Relaxed structures: Fe2STe

In a sheet of Fe2STe, every S atom was replaced by O or Se. Each began in the structure of Fe2STe, and the atoms and the in-plane lattice relaxed within its symmetry.

A sheet of Fe2OTe, spin-polarized, relaxed in PBEsol (VASP) (doubtful: the cells may differ in a second way, such as a distortion that only some of them made, so their differences needn't come from the stated change):
8
Lattice="0 3.8364 0 -5.9464 0 0 0 0 15.8182" pbc="T T F"
Te -3.044 2.877 5.731
O -0.627 0.959 7.335
Fe -2.56 0.959 7.351
Fe -0.976 2.877 7.383
Fe -4.971 0.959 8.435
O -5.32 2.877 8.483
Fe -3.387 2.877 8.467
Te -2.902 0.959 10.087

A sheet of Fe2SeTe, spin-polarized, relaxed in PBEsol (VASP):
8
Lattice="0 3.5044 0 -7.0096 0 0 0 0 16.3766" pbc="T T F"
Te -2.618 2.628 6.34
Se -6.142 2.628 6.604
Fe -6.136 0.876 8.194
Fe -2.629 0.876 8.193
Fe -4.381 2.628 8.184
Fe -0.873 2.628 8.182
Se -0.867 0.876 9.772
Te -4.391 0.876 10.036
